Relaxed structures: MgZn2O3

A uniaxial stress strained MgZn2O3 along [100]. Positive strain is tensile. Indices refer to the conventional cell of the ordered crystal (Cm). On the hexagonal axes of the simpler crystal in which Mg and Zn aren't told apart, [100] is of the type <10-12>. The atoms and the rest of the lattice relaxed, so that the only stress is the imposed one.

MgZn2O3 (Cm), +0.8% uniaxial strain along [100], relaxed in PBE (VASP):
{"group": "Cm", "cell": {"a": 12.032, "b": 3.292, "c": 7.733, "beta": 104.53}, "sites": [["Mg", "2a", 0.057, 0, 0.6117], ["Mg", "2a", 0.1107, 0, 0.2188], ["O", "2a", 0.0949, 0.5, 0.0726], ["O", "2a", 0.1492, 0.5, 0.6807], ["O", "2a", 0.2601, 0, 0.4032], ["O", "2a", 0.3169, 0, 0.0165], ["O", "2a", 0.4304, 0.5, 0.7364], ["O", "2a", 0.487, 0.5, 0.3499], ["Zn", "2a", 0.221, 0.5, 0.9434], ["Zn", "2a", 0.2782, 0.5, 0.5574], ["Zn", "2a", 0.3901, 0, 0.2809], ["Zn", "2a", 0.444, 0, 0.889]]}

MgZn2O3 (Cm), +1.6% uniaxial strain along [100], relaxed in PBE (VASP):
{"group": "Cm", "cell": {"a": 12.127, "b": 3.284, "c": 7.712, "beta": 104.61}, "sites": [["Mg", "2a", 0.0568, 0, 0.6122], ["Mg", "2a", 0.1106, 0, 0.2194], ["O", "2a", 0.095, 0.5, 0.0719], ["O", "2a", 0.1493, 0.5, 0.6803], ["O", "2a", 0.2601, 0, 0.4025], ["O", "2a", 0.3171, 0, 0.016], ["O", "2a", 0.4303, 0.5, 0.7357], ["O", "2a", 0.4872, 0.5, 0.3495], ["Zn", "2a", 0.221, 0.5, 0.9439], ["Zn", "2a", 0.2781, 0.5, 0.558], ["Zn", "2a", 0.3899, 0, 0.2814], ["Zn", "2a", 0.444, 0, 0.8897]]}

MgZn2O3 (Cm), +2.4% uniaxial strain along [100], relaxed in PBE (VASP):
{"group": "Cm", "cell": {"a": 12.223, "b": 3.277, "c": 7.691, "beta": 104.7}, "sites": [["Mg", "2a", 0.0566, 0, 0.6127], ["Mg", "2a", 0.1106, 0, 0.2199], ["O", "2a", 0.0951, 0.5, 0.0712], ["O", "2a", 0.1494, 0.5, 0.6799], ["O", "2a", 0.2602, 0, 0.4018], ["O", "2a", 0.3173, 0, 0.0156], ["O", "2a", 0.4302, 0.5, 0.735], ["O", "2a", 0.4873, 0.5, 0.3492], ["Zn", "2a", 0.2211, 0.5, 0.9444], ["Zn", "2a", 0.278, 0.5, 0.5587], ["Zn", "2a", 0.3897, 0, 0.2819], ["Zn", "2a", 0.444, 0, 0.8903]]}

MgZn2O3 (Cm), +2.4% uniaxial strain along [100], other dimensions held, relaxed in PBE (VASP):
{"group": "Cm", "cell": {"a": 12.223, "b": 3.3, "c": 7.764, "beta": 104.77}, "sites": [["Mg", "2a", 0.0566, 0, 0.6123], ["Mg", "2a", 0.1105, 0, 0.2195], ["O", "2a", 0.0952, 0.5, 0.0716], ["O", "2a", 0.1495, 0.5, 0.6803], ["O", "2a", 0.2603, 0, 0.4025], ["O", "2a", 0.3173, 0, 0.0159], ["O", "2a", 0.4303, 0.5, 0.7357], ["O", "2a", 0.4872, 0.5, 0.3495], ["Zn", "2a", 0.2209, 0.5, 0.944], ["Zn", "2a", 0.278, 0.5, 0.5582], ["Zn", "2a", 0.3896, 0, 0.2814], ["Zn", "2a", 0.4439, 0, 0.8898]]}
